Relaxed structures: BaSrSi4

Biaxial strain was applied to BaSrSi4 in the (010) plane. Positive strain is tensile. Indices refer to the conventional cell of the ordered crystal (P2/m). On the hexagonal axes of the simpler crystal in which Sr and Ba aren't told apart, (010) is of the type {11-20}. The atoms and the rest of the lattice relaxed, so that the only stress is the imposed one.

BaSrSi4 (P2/m), -0.75% biaxial strain in the (010) plane, relaxed in PBEsol (VASP):
{"group": "P2/m", "cell": {"a": 5.091, "b": 4.025, "c": 6.893, "beta": 90.22}, "sites": [["Ba", "1f", 0, 0.5, 0.5], ["Si", "2m", 0.445, 0, 0.6709], ["Si", "2n", 0.4211, 0.5, 0.1625], ["Sr", "1a", 0, 0, 0]]}

BaSrSi4 (P2/m), +0.75% biaxial strain in the (010) plane, relaxed in PBEsol (VASP):
{"group": "P2/m", "cell": {"a": 5.168, "b": 3.991, "c": 6.997, "beta": 90.22}, "sites": [["Ba", "1f", 0, 0.5, 0.5], ["Si", "2m", 0.4438, 0, 0.6701], ["Si", "2n", 0.4198, 0.5, 0.1616], ["Sr", "1a", 0, 0, 0]]}

BaSrSi4 (P2/m), +1.5% biaxial strain in the (010) plane, relaxed in PBEsol (VASP):
{"group": "P2/m", "cell": {"a": 5.206, "b": 3.976, "c": 7.049, "beta": 90.22}, "sites": [["Ba", "1f", 0, 0.5, 0.5], ["Si", "2m", 0.4434, 0, 0.6698], ["Si", "2n", 0.4193, 0.5, 0.1614], ["Sr", "1a", 0, 0, 0]]}

BaSrSi4 (P2/m), +1.5% biaxial strain in the (010) plane, other dimensions held, relaxed in PBEsol (VASP):
{"group": "P2/m", "cell": {"a": 5.206, "b": 4.008, "c": 7.049, "beta": 90.22}, "sites": [["Ba", "1f", 0, 0.5, 0.5], ["Si", "2m", 0.4433, 0, 0.6701], ["Si", "2n", 0.4192, 0.5, 0.1615], ["Sr", "1a", 0, 0, 0]]}
